Relaxed structures: KNaLi2S2

In KNaLi2S2, one K atom in 4 was replaced by Sr or Ba. All runs used one cell of 24 atoms, in which the atoms and the lattice relaxed.

KNaLi2S2 (P4mm), relaxed in r2SCAN+D3(BJ):
{"group": "P4mm", "cell": {"a": 4.133, "c": 6.732}, "sites": [["K", "1a", 0, 0, 0.9984], ["Li", "2c", 0, 0.5, 0.6476], ["Na", "1b", 0.5, 0.5, 0.3166], ["S", "1a", 0, 0, 0.4467], ["S", "1b", 0.5, 0.5, 0.8453]]}

Sr substituting for K in KNaLi2S2 (P4mm), 1 in 4, relaxed in r2SCAN (doubtful):
{"group": "I4mm", "cell": {"a": 8.286, "c": 14.327}, "sites": [["K", "2a", 0, 0, 0.4967], ["K", "4b", 0, 0.5, 0.4951], ["Li", "8d", 0, 0.254, 0.6778], ["Li", "8d", 0, 0.2543, 0.1813], ["Na", "8c", 0.249, 0.249, 0.3295], ["S", "2a", 0, 0, 0.274], ["S", "2a", 0, 0, 0.784], ["S", "4b", 0, 0.5, 0.2754], ["S", "8c", 0.2445, 0.2445, 0.0847], ["Sr", "2a", 0, 0, 0.0068]]}

Sr substituting for K in KNaLi2S2 (P4mm), 1 in 4, relaxed in PBEsol:
{"group": "I4mm", "cell": {"a": 8.296, "c": 13.883}, "sites": [["K", "2a", 0, 0, 0.4968], ["K", "4b", 0, 0.5, 0.496], ["Li", "8d", 0, 0.2534, 0.6778], ["Li", "8d", 0, 0.2548, 0.1805], ["Na", "8c", 0.2485, 0.2485, 0.3359], ["S", "2a", 0, 0, 0.2715], ["S", "2a", 0, 0, 0.784], ["S", "4b", 0, 0.5, 0.2746], ["S", "8c", 0.2444, 0.2444, 0.0797], ["Sr", "2a", 0, 0, 0.0069]]}

Sr substituting for K in KNaLi2S2 (P4mm), 1 in 4, relaxed in r2SCAN+D3(BJ):
{"group": "I4mm", "cell": {"a": 8.264, "c": 13.856}, "sites": [["K", "2a", 0, 0, 0.4972], ["K", "4b", 0, 0.5, 0.4957], ["Li", "8d", 0, 0.2533, 0.678], ["Li", "8d", 0, 0.2546, 0.1804], ["Na", "8c", 0.2474, 0.2474, 0.3353], ["S", "2a", 0, 0, 0.2727], ["S", "2a", 0, 0, 0.783], ["S", "4b", 0, 0.5, 0.2751], ["S", "8c", 0.245, 0.245, 0.0805], ["Sr", "2a", 0, 0, 0.0044]]}

Ba substituting for K in KNaLi2S2 (P4mm), 1 in 4, relaxed in r2SCAN:
{"group": "I4mm", "cell": {"a": 8.278, "c": 14.753}, "sites": [["Ba", "2a", 0, 0, 0.0014], ["K", "2a", 0, 0, 0.4965], ["K", "4b", 0, 0.5, 0.4966], ["Li", "8d", 0, 0.2518, 0.6792], ["Li", "8d", 0, 0.2551, 0.1816], ["Na", "8c", 0.2461, 0.2461, 0.3221], ["S", "2a", 0, 0, 0.2738], ["S", "2a", 0, 0, 0.7804], ["S", "4b", 0, 0.5, 0.2772], ["S", "8c", 0.2473, 0.2473, 0.0911]]}

Ba substituting for K in KNaLi2S2 (P4mm), 1 in 4, relaxed in PBEsol:
{"group": "I4mm", "cell": {"a": 8.269, "c": 14.351}, "sites": [["Ba", "2a", 0, 0, 0.0018], ["K", "2a", 0, 0, 0.4969], ["K", "4b", 0, 0.5, 0.4969], ["Li", "8d", 0, 0.2516, 0.679], ["Li", "8d", 0, 0.2554, 0.1809], ["Na", "8c", 0.2457, 0.2457, 0.3272], ["S", "2a", 0, 0, 0.2723], ["S", "2a", 0, 0, 0.7801], ["S", "4b", 0, 0.5, 0.2769], ["S", "8c", 0.2472, 0.2472, 0.087]]}

Ba substituting for K in KNaLi2S2 (P4mm), 1 in 4, relaxed in r2SCAN+D3(BJ):
{"group": "I4mm", "cell": {"a": 8.22, "c": 14.429}, "sites": [["Ba", "2a", 0, 0, 0.9996], ["K", "2a", 0, 0, 0.496], ["K", "4b", 0, 0.5, 0.4963], ["Li", "8d", 0, 0.2513, 0.6791], ["Li", "8d", 0, 0.2552, 0.1812], ["Na", "8c", 0.2457, 0.2457, 0.3255], ["S", "2a", 0, 0, 0.274], ["S", "2a", 0, 0, 0.7791], ["S", "4b", 0, 0.5, 0.278], ["S", "8c", 0.248, 0.248, 0.0888]]}
